Relaxed structures: Ba2SnTiO6

In Ba2SnTiO6, every Ba atom was replaced by Mg, Sr or Pb. Each began in the structure of Ba2SnTiO6, and the atoms and the lattice relaxed within its symmetry.

Sr2SnTiO6 (P4mm), held on the lattice of Ba2SnTiO6, relaxed in PBE (VASP):
{"group": "P4mm", "cell": {"a": 5.782, "c": 4.215}, "sites": [["O", "1a", 0, 0, 0.9592], ["O", "1b", 0.5, 0.5, 0.9886], ["O", "4d", 0.2431, 0.2431, 0.4689], ["Sn", "1b", 0.5, 0.5, 0.4967], ["Sr", "2c", 0, 0.5, 0.0439], ["Ti", "1a", 0, 0, 0.5345]]}
